Relaxed structures: SnPb3S3Se

In SnPb3S3Se, every Sn atom was replaced by Ge, Cd or Hg. Each began in the structure of SnPb3S3Se, and the atoms and the lattice relaxed within its symmetry.

SnPb3S3Se (Pmmm), relaxed in mBEEF (VASP):
{"group": "Pmmm", "cell": {"a": 4.24, "b": 5.993, "c": 8.481}, "sites": [["Pb", "1c", 0, 0, 0.5], ["Pb", "2t", 0.5, 0.5, 0.2559], ["S", "1g", 0, 0.5, 0.5], ["S", "2s", 0.5, 0, 0.2456], ["Se", "1e", 0, 0.5, 0], ["Sn", "1a", 0, 0, 0]]}

SnPb3S3Se (Pmmm), relaxed in HSE06 (our DFT code):
{"group": "Pmmm", "cell": {"a": 4.232, "b": 5.981, "c": 8.466}, "sites": [["Pb", "1c", 0, 0, 0.5], ["Pb", "2t", 0.5, 0.5, 0.2563], ["S", "1g", 0, 0.5, 0.5], ["S", "2s", 0.5, 0, 0.2453], ["Se", "1e", 0, 0.5, 0], ["Sn", "1a", 0, 0, 0]]}

SnPb3S3Se (Pmmm), relaxed in HSEsol (our DFT code):
{"group": "Pmmm", "cell": {"a": 4.183, "b": 5.912, "c": 8.369}, "sites": [["Pb", "1c", 0, 0, 0.5], ["Pb", "2t", 0.5, 0.5, 0.2565], ["S", "1g", 0, 0.5, 0.5], ["S", "2s", 0.5, 0, 0.245], ["Se", "1e", 0, 0.5, 0], ["Sn", "1a", 0, 0, 0]]}

Pb3GeS3Se (Pmmm), unstable to distortion according to a learned potential, relaxed in PBEsol (our DFT code):
{"group": "Pmmm", "cell": {"a": 4.118, "b": 5.818, "c": 8.277}, "sites": [["Ge", "1a", 0, 0, 0], ["Pb", "1c", 0, 0, 0.5], ["Pb", "2t", 0.5, 0.5, 0.2536], ["S", "1g", 0, 0.5, 0.5], ["S", "2s", 0.5, 0, 0.2297], ["Se", "1e", 0, 0.5, 0]]}

Pb3GeS3Se (Pmmm), unstable to distortion according to a learned potential, relaxed in mBEEF (VASP):
{"group": "Pmmm", "cell": {"a": 4.182, "b": 5.894, "c": 8.396}, "sites": [["Ge", "1a", 0, 0, 0], ["Pb", "1c", 0, 0, 0.5], ["Pb", "2t", 0.5, 0.5, 0.252], ["S", "1g", 0, 0.5, 0.5], ["S", "2s", 0.5, 0, 0.2313], ["Se", "1e", 0, 0.5, 0]]}

Pb3GeS3Se (Pmmm), unstable to distortion according to a learned potential, relaxed in HSE06 (our DFT code):
{"group": "Pmmm", "cell": {"a": 4.167, "b": 5.882, "c": 8.367}, "sites": [["Ge", "1a", 0, 0, 0], ["Pb", "1c", 0, 0, 0.5], ["Pb", "2t", 0.5, 0.5, 0.2529], ["S", "1g", 0, 0.5, 0.5], ["S", "2s", 0.5, 0, 0.2309], ["Se", "1e", 0, 0.5, 0]]}

Pb3GeS3Se (Pmmm), unstable to distortion according to a learned potential, relaxed in HSEsol (our DFT code):
{"group": "Pmmm", "cell": {"a": 4.118, "b": 5.816, "c": 8.273}, "sites": [["Ge", "1a", 0, 0, 0], ["Pb", "1c", 0, 0, 0.5], ["Pb", "2t", 0.5, 0.5, 0.2532], ["S", "1g", 0, 0.5, 0.5], ["S", "2s", 0.5, 0, 0.2305], ["Se", "1e", 0, 0.5, 0]]}

CdPb3S3Se (Pmmm), relaxed in r2SCAN (our DFT code):
{"group": "Pmmm", "cell": {"a": 4.171, "b": 5.904, "c": 8.368}, "sites": [["Cd", "1a", 0, 0, 0], ["Pb", "1c", 0, 0, 0.5], ["Pb", "2t", 0.5, 0.5, 0.2525], ["S", "1g", 0, 0.5, 0.5], ["S", "2s", 0.5, 0, 0.2293], ["Se", "1e", 0, 0.5, 0]]}

CdPb3S3Se (Pmmm), relaxed in PBEsol (our DFT code):
{"group": "Pmmm", "cell": {"a": 4.127, "b": 5.834, "c": 8.263}, "sites": [["Cd", "1a", 0, 0, 0], ["Pb", "1c", 0, 0, 0.5], ["Pb", "2t", 0.5, 0.5, 0.2532], ["S", "1g", 0, 0.5, 0.5], ["S", "2s", 0.5, 0, 0.229], ["Se", "1e", 0, 0.5, 0]]}

CdPb3S3Se (Pmmm), relaxed in mBEEF (VASP):
{"group": "Pmmm", "cell": {"a": 4.183, "b": 5.922, "c": 8.384}, "sites": [["Cd", "1a", 0, 0, 0], ["Pb", "1c", 0, 0, 0.5], ["Pb", "2t", 0.5, 0.5, 0.252], ["S", "1g", 0, 0.5, 0.5], ["S", "2s", 0.5, 0, 0.2317], ["Se", "1e", 0, 0.5, 0]]}

CdPb3S3Se (Pmmm), relaxed in HSE06 (our DFT code):
{"group": "Pmmm", "cell": {"a": 4.17, "b": 5.9, "c": 8.357}, "sites": [["Cd", "1a", 0, 0, 0], ["Pb", "1c", 0, 0, 0.5], ["Pb", "2t", 0.5, 0.5, 0.2524], ["S", "1g", 0, 0.5, 0.5], ["S", "2s", 0.5, 0, 0.2298], ["Se", "1e", 0, 0.5, 0]]}

CdPb3S3Se (Pmmm), relaxed in HSEsol (our DFT code):
{"group": "Pmmm", "cell": {"a": 4.121, "b": 5.831, "c": 8.258}, "sites": [["Cd", "1a", 0, 0, 0], ["Pb", "1c", 0, 0, 0.5], ["Pb", "2t", 0.5, 0.5, 0.2526], ["S", "1g", 0, 0.5, 0.5], ["S", "2s", 0.5, 0, 0.2291], ["Se", "1e", 0, 0.5, 0]]}

HgPb3S3Se (Pmmm), unstable to distortion according to a learned potential, relaxed in r2SCAN (our DFT code):
{"group": "Pmmm", "cell": {"a": 4.203, "b": 5.904, "c": 8.359}, "sites": [["Hg", "1a", 0, 0, 0], ["Pb", "1c", 0, 0, 0.5], ["Pb", "2t", 0.5, 0.5, 0.2535], ["S", "1g", 0, 0.5, 0.5], ["S", "2s", 0.5, 0, 0.238], ["Se", "1e", 0, 0.5, 0]]}

HgPb3S3Se (Pmmm), unstable to distortion according to a learned potential, relaxed in PBEsol (our DFT code):
{"group": "Pmmm", "cell": {"a": 4.15, "b": 5.836, "c": 8.257}, "sites": [["Hg", "1a", 0, 0, 0], ["Pb", "1c", 0, 0, 0.5], ["Pb", "2t", 0.5, 0.5, 0.254], ["S", "1g", 0, 0.5, 0.5], ["S", "2s", 0.5, 0, 0.237], ["Se", "1e", 0, 0.5, 0]]}

HgPb3S3Se (Pmmm), unstable to distortion according to a learned potential, relaxed in mBEEF (VASP):
{"group": "Pmmm", "cell": {"a": 4.216, "b": 5.9, "c": 8.39}, "sites": [["Hg", "1a", 0, 0, 0], ["Pb", "1c", 0, 0, 0.5], ["Pb", "2t", 0.5, 0.5, 0.2535], ["S", "1g", 0, 0.5, 0.5], ["S", "2s", 0.5, 0, 0.2417], ["Se", "1e", 0, 0.5, 0]]}

HgPb3S3Se (Pmmm), unstable to distortion according to a learned potential, relaxed in HSE06 (our DFT code):
{"group": "Pmmm", "cell": {"a": 4.193, "b": 5.901, "c": 8.353}, "sites": [["Hg", "1a", 0, 0, 0], ["Pb", "1c", 0, 0, 0.5], ["Pb", "2t", 0.5, 0.5, 0.2532], ["S", "1g", 0, 0.5, 0.5], ["S", "2s", 0.5, 0, 0.2354], ["Se", "1e", 0, 0.5, 0]]}

HgPb3S3Se (Pmmm), unstable to distortion according to a learned potential, relaxed in HSEsol (our DFT code):
{"group": "Pmmm", "cell": {"a": 4.141, "b": 5.833, "c": 8.247}, "sites": [["Hg", "1a", 0, 0, 0], ["Pb", "1c", 0, 0, 0.5], ["Pb", "2t", 0.5, 0.5, 0.2532], ["S", "1g", 0, 0.5, 0.5], ["S", "2s", 0.5, 0, 0.2345], ["Se", "1e", 0, 0.5, 0]]}

Pb3GeS3Se (Pmmm), held on the lattice of SnPb3S3Se, relaxed in r2SCAN (our DFT code):
{"group": "Pmmm", "cell": {"a": 4.237, "b": 5.981, "c": 8.475}, "sites": [["Ge", "1a", 0, 0, 0], ["Pb", "1c", 0, 0, 0.5], ["Pb", "2t", 0.5, 0.5, 0.2526], ["S", "1g", 0, 0.5, 0.5], ["S", "2s", 0.5, 0, 0.2318], ["Se", "1e", 0, 0.5, 0]]}

Pb3GeS3Se (Pmmm), held on the lattice of SnPb3S3Se, relaxed in PBEsol (our DFT code):
{"group": "Pmmm", "cell": {"a": 4.185, "b": 5.91, "c": 8.373}, "sites": [["Ge", "1a", 0, 0, 0], ["Pb", "1c", 0, 0, 0.5], ["Pb", "2t", 0.5, 0.5, 0.2532], ["S", "1g", 0, 0.5, 0.5], ["S", "2s", 0.5, 0, 0.2305], ["Se", "1e", 0, 0.5, 0]]}

Pb3GeS3Se (Pmmm), held on the lattice of SnPb3S3Se, relaxed in mBEEF (VASP):
{"group": "Pmmm", "cell": {"a": 4.242, "b": 5.988, "c": 8.483}, "sites": [["Ge", "1a", 0, 0, 0], ["Pb", "1c", 0, 0, 0.5], ["Pb", "2t", 0.5, 0.5, 0.2517], ["S", "1g", 0, 0.5, 0.5], ["S", "2s", 0.5, 0, 0.2319], ["Se", "1e", 0, 0.5, 0]]}

Pb3GeS3Se (Pmmm), held on the lattice of SnPb3S3Se, relaxed in HSE06 (our DFT code):
{"group": "Pmmm", "cell": {"a": 4.234, "b": 5.977, "c": 8.468}, "sites": [["Ge", "1a", 0, 0, 0], ["Pb", "1c", 0, 0, 0.5], ["Pb", "2t", 0.5, 0.5, 0.2525], ["S", "1g", 0, 0.5, 0.5], ["S", "2s", 0.5, 0, 0.2316], ["Se", "1e", 0, 0.5, 0]]}

Pb3GeS3Se (Pmmm), held on the lattice of SnPb3S3Se, relaxed in HSEsol (our DFT code):
{"group": "Pmmm", "cell": {"a": 4.185, "b": 5.908, "c": 8.369}, "sites": [["Ge", "1a", 0, 0, 0], ["Pb", "1c", 0, 0, 0.5], ["Pb", "2t", 0.5, 0.5, 0.2528], ["S", "1g", 0, 0.5, 0.5], ["S", "2s", 0.5, 0, 0.2313], ["Se", "1e", 0, 0.5, 0]]}
